Relaxed structures: LiSnBr3

In LiSnBr3, a fraction x of the Sn atoms was replaced by Pb. Every composition used one cell of 10 atoms with 2 of these sites, and the atoms and the lattice relaxed.

LiSnBr3 (P21/m), relaxed in rev-vdW-DF2 (Quantum ESPRESSO):
{"group": "P2_1/m", "cell": {"a": 7.074, "b": 4.355, "c": 10.08, "beta": 90.49}, "sites": [["Br", "2e", 0.0426, 0.75, 0.6558], ["Br", "2e", 0.2473, 0.25, 0.0128], ["Br", "2e", 0.4645, 0.75, 0.3444], ["Li", "2e", 0.1208, 0.75, 0.4038], ["Sn", "2e", 0.3989, 0.75, 0.829]]}

LiSnBr3 (P21/m), relaxed in r2SCAN+rVV10 (VASP):
{"group": "P2_1/m", "cell": {"a": 6.926, "b": 4.325, "c": 10.103, "beta": 90.83}, "sites": [["Br", "2e", 0.0306, 0.75, 0.6549], ["Br", "2e", 0.248, 0.25, 0.0176], ["Br", "2e", 0.4771, 0.75, 0.342], ["Li", "2e", 0.1315, 0.75, 0.4107], ["Sn", "2e", 0.389, 0.75, 0.8311]]}

LiSnBr3 (P21/m), relaxed in optB88-vdW (CP2K):
{"group": "P2_1/m", "cell": {"a": 6.989, "b": 4.413, "c": 10.173, "beta": 90.15}, "sites": [["Br", "2e", 0.0321, 0.75, 0.6538], ["Br", "2e", 0.2409, 0.25, 0.015], ["Br", "2e", 0.4728, 0.75, 0.3479], ["Li", "2e", 0.1246, 0.75, 0.4053], ["Sn", "2e", 0.3934, 0.75, 0.8292]]}

Li2SnPbBr6 (Pm), relaxed in PBEsol (our DFT code):
{"group": "Pm", "cell": {"a": 7.165, "b": 4.35, "c": 10.065, "beta": 90.52}, "sites": [["Br", "1a", 0.2592, 0, 0.0134], ["Br", "1a", 0.5456, 0, 0.6539], ["Br", "1a", 0.9512, 0, 0.3471], ["Br", "1b", 0.047, 0.5, 0.6532], ["Br", "1b", 0.4526, 0.5, 0.3388], ["Br", "1b", 0.7448, 0.5, 0.9949], ["Li", "1a", 0.8838, 0, 0.5967], ["Li", "1b", 0.1152, 0.5, 0.4014], ["Pb", "1b", 0.4015, 0.5, 0.8263], ["Sn", "1a", 0.5989, 0, 0.1743]]}

Li2SnPbBr6 (Pm), relaxed in rev-vdW-DF2 (Quantum ESPRESSO):
{"group": "Pm", "cell": {"a": 7.034, "b": 4.392, "c": 10.148, "beta": 90.77}, "sites": [["Br", "1a", 0.2466, 0, 0.0143], ["Br", "1a", 0.5296, 0, 0.6511], ["Br", "1a", 0.9629, 0, 0.3454], ["Br", "1b", 0.0347, 0.5, 0.6553], ["Br", "1b", 0.4682, 0.5, 0.3419], ["Br", "1b", 0.7579, 0.5, 0.9919], ["Li", "1a", 0.8742, 0, 0.5931], ["Li", "1b", 0.1245, 0.5, 0.4061], ["Pb", "1b", 0.3955, 0.5, 0.8293], ["Sn", "1a", 0.6058, 0, 0.1714]]}

Li2SnPbBr6 (Pm), relaxed in r2SCAN+rVV10 (VASP):
{"group": "Pm", "cell": {"a": 6.852, "b": 4.375, "c": 10.163, "beta": 91.5}, "sites": [["Br", "1a", 0.2463, 0, 0.0156], ["Br", "1a", 0.5131, 0, 0.6504], ["Br", "1a", 0.9777, 0, 0.3471], ["Br", "1b", 0.0189, 0.5, 0.6552], ["Br", "1b", 0.4825, 0.5, 0.3401], ["Br", "1b", 0.7605, 0.5, 0.9907], ["Li", "1a", 0.8618, 0, 0.5855], ["Li", "1b", 0.1367, 0.5, 0.415], ["Pb", "1b", 0.3862, 0.5, 0.8302], ["Sn", "1a", 0.6164, 0, 0.1701]]}

Li2SnPbBr6 (Pm), relaxed in HSE06 (VASP):
{"group": "Pm", "cell": {"a": 7.409, "b": 4.411, "c": 10.325, "beta": 90.98}, "sites": [["Br", "1a", 0.2732, 0, 0.0046], ["Br", "1a", 0.5721, 0, 0.6631], ["Br", "1a", 0.9405, 0, 0.3533], ["Br", "1b", 0.0603, 0.5, 0.6501], ["Br", "1b", 0.4245, 0.5, 0.3276], ["Br", "1b", 0.7307, 0.5, 0.0036], ["Li", "1a", 0.8995, 0, 0.5983], ["Li", "1b", 0.1002, 0.5, 0.4007], ["Pb", "1b", 0.4148, 0.5, 0.8215], ["Sn", "1a", 0.5842, 0, 0.1773]]}

Li2SnPbBr6 (Pm), relaxed in optB88-vdW (CP2K):
{"group": "Pm", "cell": {"a": 6.96, "b": 4.461, "c": 10.22, "beta": 90.1}, "sites": [["Br", "1a", 0.2421, 0, 0.0162], ["Br", "1a", 0.5239, 0, 0.647], ["Br", "1a", 0.9715, 0, 0.3473], ["Br", "1b", 0.0255, 0.5, 0.6534], ["Br", "1b", 0.4736, 0.5, 0.3464], ["Br", "1b", 0.7636, 0.5, 0.9904], ["Li", "1a", 0.8736, 0, 0.593], ["Li", "1b", 0.1245, 0.5, 0.4056], ["Pb", "1b", 0.3924, 0.5, 0.8282], ["Sn", "1a", 0.6095, 0, 0.1725]]}

LiPbBr3 (P21/m), relaxed in PBEsol (our DFT code):
{"group": "P2_1/m", "cell": {"a": 7.117, "b": 4.396, "c": 10.133, "beta": 90.83}, "sites": [["Br", "2e", 0.0431, 0.75, 0.6522], ["Br", "2e", 0.2532, 0.25, 0.0054], ["Br", "2e", 0.456, 0.75, 0.3448], ["Li", "2e", 0.1174, 0.75, 0.4043], ["Pb", "2e", 0.4002, 0.75, 0.825]]}

LiPbBr3 (P21/m), relaxed in HSE06 (VASP):
{"group": "P2_1/m", "cell": {"a": 7.324, "b": 4.46, "c": 10.4, "beta": 91.3}, "sites": [["Br", "2e", 0.0561, 0.75, 0.6476], ["Br", "2e", 0.2651, 0.25, 0.9957], ["Br", "2e", 0.4306, 0.75, 0.3357], ["Li", "2e", 0.1031, 0.75, 0.4023], ["Pb", "2e", 0.4124, 0.75, 0.8212]]}

LiPbBr3 (P21/m), relaxed in optB88-vdW (CP2K):
{"group": "P2_1/m", "cell": {"a": 6.925, "b": 4.506, "c": 10.282, "beta": 90.16}, "sites": [["Br", "2e", 0.0223, 0.25, 0.3484], ["Br", "2e", 0.2379, 0.75, 0.9871], ["Br", "2e", 0.4776, 0.25, 0.6494], ["Li", "2e", 0.1266, 0.25, 0.5929], ["Pb", "2e", 0.3879, 0.25, 0.1726]]}
